Relaxed structures: Zn5Se2Te3

Films of Zn5Se2Te3 with (100) faces were cut to different thicknesses. Each has the bulk's composition, and bare surfaces. Indices refer to the conventional cell of the ordered crystal (Imm2). On the cubic axes of the simpler crystal in which Se and Te aren't told apart, (100) is of the type {110}. The in-plane lattice was held at the bulk's, and all atoms relaxed.

Zn5Se2Te3 (Imm2), relaxed in HSE06:
{"group": "Imm2", "cell": {"a": 4.225, "b": 21.144, "c": 5.947}, "sites": [["Se", "4d", 0, 0.2966, 0.7489], ["Te", "2b", 0, 0.5, 0.7504], ["Te", "4d", 0, 0.1056, 0.7495], ["Zn", "2a", 0, 0, 0.513], ["Zn", "4d", 0, 0.2061, 0.4809], ["Zn", "4d", 0, 0.3934, 0.514]]}

The (100) surface of Zn5Se2Te3 (Imm2), 4.2 Å film, relaxed in HSE06:
20
Lattice="21.1387 0 0 0 5.9494 0 0 0 15.0876" pbc="T T F"
Te 2.188 1.267 6.117
Te 18.951 1.267 6.117
Te 10.569 1.282 6.28
Se 6.352 1.256 6.472
Se 14.786 1.256 6.472
Zn 0 0.235 7.099
Zn 4.309 0.179 7.177
Zn 16.83 0.179 7.177
Zn 8.394 0.258 7.305
Zn 12.744 0.258 7.305
Zn 2.175 3.232 7.782
Zn 18.964 3.232 7.782
Zn 6.261 3.154 7.91
Zn 14.878 3.154 7.91
Zn 10.569 3.21 7.989
Se 4.217 4.231 8.616
Se 16.922 4.231 8.616
Te 0 4.256 8.807
Te 8.381 4.241 8.97
Te 12.757 4.241 8.97

The (100) surface of Zn5Se2Te3 (Imm2), 4.2 Å film, relaxed in PBEsol:
20
Lattice="20.88 0 0 0 5.8697 0 0 0 15.0876" pbc="T T F"
Te 2.162 1.248 6.122
Te 18.718 1.248 6.122
Te 10.44 1.264 6.273
Se 6.274 1.238 6.456
Se 14.606 1.238 6.456
Zn 0 0.235 7.116
Zn 4.257 0.176 7.192
Zn 16.623 0.176 7.192
Zn 8.293 0.258 7.312
Zn 12.587 0.258 7.312
Zn 2.147 3.192 7.775
Zn 18.733 3.192 7.775
Zn 6.183 3.111 7.895
Zn 14.697 3.111 7.895
Zn 10.44 3.169 7.972
Se 4.166 4.173 8.632
Se 16.714 4.173 8.632
Te 0 4.199 8.815
Te 8.278 4.183 8.966
Te 12.602 4.183 8.966

The (100) surface of Zn5Se2Te3 (Imm2), 4.2 Å film, relaxed in r2SCAN:
20
Lattice="21.0348 0 0 0 5.9122 0 0 0 15.0876" pbc="T T F"
Te 2.177 1.257 6.122
Te 18.858 1.257 6.122
Te 10.517 1.272 6.277
Se 6.321 1.245 6.477
Se 14.713 1.245 6.477
Zn 0 0.235 7.108
Zn 4.287 0.182 7.186
Zn 16.748 0.182 7.186
Zn 8.355 0.259 7.31
Zn 12.68 0.259 7.31
Zn 2.162 3.215 7.778
Zn 18.873 3.215 7.778
Zn 6.231 3.138 7.902
Zn 14.804 3.138 7.902
Zn 10.517 3.191 7.98
Se 4.196 4.201 8.611
Se 16.839 4.201 8.611
Te 0 4.228 8.81
Te 8.341 4.213 8.965
Te 12.694 4.213 8.965

The (100) surface of Zn5Se2Te3 (Imm2), 6.3 Å film, relaxed in HSE06:
30
Lattice="21.1387 0 0 0 5.9494 0 0 0 17.1746" pbc="T T F"
Te 10.569 1.517 6.214
Te 2.224 1.476 6.257
Te 18.915 1.476 6.257
Se 6.297 1.426 6.454
Se 14.842 1.426 6.454
Zn 0 0.294 6.865
Zn 8.379 0.304 6.883
Zn 12.759 0.304 6.883
Zn 4.329 0.143 6.971
Zn 16.81 0.143 6.971
Zn 6.25 2.681 8.587
Zn 10.569 2.741 8.587
Zn 14.889 2.681 8.587
Zn 2.228 2.783 8.587
Zn 18.911 2.783 8.587
Te 0 4.284 8.587
Se 4.274 4.263 8.587
Te 8.397 4.28 8.587
Te 12.742 4.28 8.587
Se 16.864 4.263 8.587
Zn 4.329 0.143 10.203
Zn 16.81 0.143 10.203
Zn 0 0.294 10.309
Zn 8.379 0.304 10.291
Zn 12.759 0.304 10.291
Se 6.297 1.426 10.721
Se 14.842 1.426 10.721
Te 2.224 1.476 10.918
Te 18.915 1.476 10.918
Te 10.569 1.517 10.961

The (100) surface of Zn5Se2Te3 (Imm2), 6.3 Å film, relaxed in PBEsol:
30
Lattice="20.88 0 0 0 5.8697 0 0 0 17.1746" pbc="T T F"
Te 10.44 1.505 6.228
Te 2.199 1.465 6.271
Te 18.681 1.465 6.271
Se 6.219 1.416 6.459
Se 14.661 1.416 6.459
Zn 0 0.305 6.915
Zn 8.279 0.311 6.935
Zn 12.601 0.311 6.935
Zn 4.276 0.151 7.022
Zn 16.604 0.151 7.022
Zn 6.171 2.622 8.587
Zn 14.709 2.622 8.587
Zn 2.198 2.726 8.587
Zn 10.44 2.68 8.587
Zn 18.682 2.726 8.587
Te 0 4.21 8.587
Se 4.221 4.184 8.587
Te 8.293 4.202 8.587
Te 12.587 4.202 8.587
Se 16.659 4.184 8.587
Zn 4.276 0.151 10.153
Zn 16.604 0.151 10.153
Zn 8.279 0.311 10.24
Zn 12.601 0.311 10.24
Zn 0 0.305 10.259
Se 6.219 1.416 10.715
Se 14.661 1.416 10.715
Te 2.199 1.465 10.904
Te 10.44 1.505 10.947
Te 18.681 1.465 10.904

The (100) surface of Zn5Se2Te3 (Imm2), 6.3 Å film, relaxed in r2SCAN:
30
Lattice="21.0348 0 0 0 5.9122 0 0 0 17.1746" pbc="T T F"
Te 10.517 1.506 6.218
Te 2.214 1.466 6.263
Te 18.821 1.466 6.263
Se 6.266 1.416 6.463
Se 14.768 1.416 6.463
Zn 0 0.303 6.892
Zn 8.339 0.311 6.911
Zn 12.696 0.311 6.911
Zn 4.307 0.15 6.999
Zn 16.727 0.15 6.999
Zn 6.218 2.658 8.587
Zn 10.517 2.712 8.587
Zn 14.817 2.658 8.587
Zn 2.216 2.757 8.587
Zn 18.818 2.757 8.587
Se 4.252 4.229 8.587
Te 8.355 4.246 8.587
Te 12.679 4.246 8.587
Se 16.783 4.229 8.587
Te 0 4.252 8.587
Zn 4.307 0.15 10.175
Zn 16.727 0.15 10.175
Zn 0 0.303 10.283
Zn 8.339 0.311 10.263
Zn 12.696 0.311 10.263
Se 6.266 1.416 10.712
Se 14.768 1.416 10.712
Te 2.214 1.466 10.912
Te 18.821 1.466 10.912
Te 10.517 1.506 10.956

The (100) surface of Zn5Se2Te3 (Imm2), 8.3 Å film, relaxed in HSE06:
40
Lattice="21.1387 0 0 0 5.9494 0 0 0 19.2617" pbc="T T F"
Te 2.245 1.46 6.146
Te 18.894 1.46 6.146
Te 10.569 1.51 6.171
Se 6.299 1.438 6.458
Se 14.84 1.438 6.458
Zn 0 0.373 6.875
Zn 8.384 0.361 6.986
Zn 12.754 0.361 6.986
Zn 4.327 0.195 7.065
Zn 16.812 0.195 7.065
Zn 10.569 2.847 8.44
Zn 2.226 2.892 8.356
Zn 18.912 2.892 8.356
Zn 6.247 2.767 8.5
Zn 14.891 2.767 8.5
Se 4.273 4.313 8.648
Se 16.866 4.313 8.648
Te 0 4.351 8.567
Te 8.388 4.344 8.675
Te 12.751 4.344 8.675
Se 6.297 1.339 10.614
Se 14.842 1.339 10.614
Te 2.182 1.369 10.586
Te 18.957 1.369 10.586
Te 10.569 1.376 10.695
Zn 4.322 5.742 10.762
Zn 16.817 5.742 10.762
Zn 0 5.822 10.822
Zn 8.343 5.867 10.905
Zn 12.796 5.867 10.905
Zn 6.243 3.169 12.197
Zn 14.896 3.169 12.197
Zn 2.185 3.335 12.275
Zn 18.954 3.335 12.275
Zn 10.569 3.348 12.387
Se 4.271 4.413 12.804
Se 16.868 4.413 12.804
Te 8.324 4.435 13.115
Te 12.814 4.435 13.115
Te 0 4.484 13.09

The (100) surface of Zn5Se2Te3 (Imm2), 8.3 Å film, relaxed in PBEsol:
40
Lattice="20.88 0 0 0 5.8697 0 0 0 19.2617" pbc="T T F"
Te 2.221 1.447 6.173
Te 18.659 1.447 6.173
Te 10.44 1.499 6.197
Se 6.221 1.429 6.473
Se 14.659 1.429 6.473
Zn 0 0.386 6.93
Zn 8.284 0.371 7.042
Zn 12.596 0.371 7.042
Zn 4.274 0.205 7.122
Zn 16.606 0.205 7.122
Zn 2.197 2.841 8.374
Zn 18.683 2.841 8.374
Zn 6.171 2.715 8.517
Zn 14.709 2.715 8.517
Zn 10.44 2.796 8.456
Te 0 4.284 8.583
Se 4.22 4.243 8.666
Se 16.66 4.243 8.666
Te 8.284 4.276 8.691
Te 12.596 4.276 8.691
Te 2.156 1.341 10.57
Se 6.22 1.308 10.595
Se 14.66 1.308 10.595
Te 18.724 1.341 10.57
Te 10.44 1.35 10.678
Zn 4.269 5.65 10.745
Zn 16.611 5.65 10.745
Zn 0 5.731 10.805
Zn 8.243 5.776 10.887
Zn 12.637 5.776 10.887
Zn 6.166 3.14 12.14
Zn 14.714 3.14 12.14
Zn 2.156 3.306 12.22
Zn 18.724 3.306 12.22
Zn 10.44 3.321 12.331
Se 4.219 4.364 12.789
Se 16.661 4.364 12.789
Te 0 4.434 13.065
Te 8.219 4.382 13.089
Te 12.661 4.382 13.089

The (100) surface of Zn5Se2Te3 (Imm2), 8.3 Å film, relaxed in r2SCAN:
40
Lattice="21.0348 0 0 0 5.9122 0 0 0 19.2617" pbc="T T F"
Te 2.235 1.452 6.159
Te 10.517 1.503 6.182
Te 18.799 1.452 6.159
Se 6.268 1.43 6.474
Se 14.767 1.43 6.474
Zn 0 0.383 6.9
Zn 8.345 0.37 7.012
Zn 12.69 0.37 7.012
Zn 4.305 0.202 7.092
Zn 16.73 0.202 7.092
Zn 2.215 2.866 8.368
Zn 18.819 2.866 8.368
Zn 6.216 2.743 8.512
Zn 14.819 2.743 8.512
Zn 10.517 2.821 8.45
Te 0 4.32 8.568
Se 4.252 4.282 8.652
Te 8.346 4.312 8.676
Te 12.689 4.312 8.676
Se 16.783 4.282 8.652
Se 6.266 1.325 10.61
Se 14.769 1.325 10.61
Te 2.172 1.356 10.586
Te 18.863 1.356 10.586
Te 10.517 1.364 10.694
Zn 4.302 5.7 10.749
Zn 16.733 5.7 10.749
Zn 0 5.777 10.811
Zn 8.302 5.822 10.893
Zn 12.733 5.822 10.893
Zn 6.213 3.158 12.17
Zn 14.822 3.158 12.17
Zn 2.173 3.326 12.249
Zn 18.862 3.326 12.249
Zn 10.517 3.339 12.361
Se 4.25 4.386 12.788
Se 16.785 4.386 12.788
Te 8.282 4.408 13.102
Te 12.753 4.408 13.102
Te 0 4.459 13.079
